Hexagonal PtCu6Pb from first principles

This crystal was modelled from AuCu6In (P-6m2) by replacing Au by Pt, then replacing In by Pb.

VASP relaxed the cell in r2SCAN, with PBE PAW potentials (Cu, Pt, Pb_d), a 500 eV cutoff, Gaussian smearing of 0.1 eV. A copy was also relaxed with the machine-learned potential PET-OMat-S.

Computing times, on virtual CPUs of a shared AMD EPYC server
Method | k-points | One run
r2SCAN (VASP) | 8×8×9 | not given
r2SCAN (GPAW) | 8×8×9 | 2.9 min on 8 CPUs
r2SCAN-L (VASP) | 8×8×9 | not given
TPSS (VASP) | 8×8×9 | not given
HSE06 (VASP) | 6×6×8 | not given
PET-OMat-S | n/a | under 1 s on 1 CPU
One run is the wall time to compute the 8-atom cell from scratch, at fixed geometry with those k-points, plus any analysis of its bands, orbitals and charges, which differs between methods. HSE06 (VASP) takes its exact exchange from every second k-point along each axis.

The density of states is a broadened average over interpolated bands, and can be 20% or more from the value at the Fermi level itself. A review of the runs doubts the density of states from r2SCAN (VASP), r2SCAN-L (VASP) and TPSS (VASP), as the k-mesh, or the interpolation on it, may be too coarse.

The crystal is hexagonal (P-6m2). Its primitive cell in POSCAR format:
PtCu6Pb
1.0
5.4115 0 0
-2.7058 4.6865 0
0 0 4.3039
Cu Pb Pt
6 1 1
Direct
0.5142 0.4858 0
0.9715 0.4858 0
0.5142 0.0285 0
0.8304 0.1696 0.5
0.3391 0.1696 0.5
0.8304 0.6609 0.5
0.3333 0.6667 0.5
0 0 0

Method | Formation energy (eV/atom) | Volume per atom (Å³) | Density of states at E_F (states/eV per atom)
r2SCAN | 0.042 | 13.64 | 0.24
PET-OMat-S | 0.053 | 14.06 | n/a

It has no band gap in r2SCAN. It has none in HSE06 either. With 11×11×12 k-points in place of 8×8×9, r2SCAN gives a density of states at E_F of 0.28 states/eV per atom.

At 0 K, PET-OMat-S finds almost no stiffness against one strain. In r2SCAN it is unstable against its elements.